Relaxed structures: Nb4CN3

The C and N atoms of Nb4CN3 were arranged in different patterns on the sites that they share. All patterns used one cell of 16 atoms with 8 of these sites, and the atoms and the lattice relaxed.

Nb4CN3 (P-6m2), relaxed in PBEsol (VASP):
{"group": "P-6m2", "cell": {"a": 5.912, "c": 2.847}, "sites": [["C", "1a", 0, 0, 0], ["N", "3j", 0.0028, 0.5014, 0], ["Nb", "1d", "1/3", "2/3", 0.5], ["Nb", "3k", 0.3327, 0.1664, 0.5]]}

Nb4CN3 (Pmm2), relaxed in PBEsol (VASP):
{"group": "Pmm2", "cell": {"a": 2.957, "b": 5.693, "c": 5.12}, "sites": [["C", "1d", 0.5, 0.5, 0.1685], ["N", "1a", 0, 0, 0.6713], ["N", "1b", 0, 0.5, 0.6676], ["N", "1c", 0.5, 0, 0.1645], ["Nb", "2g", 0, 0.251, 0.3345], ["Nb", "2h", 0.5, 0.2505, 0.8351]]}
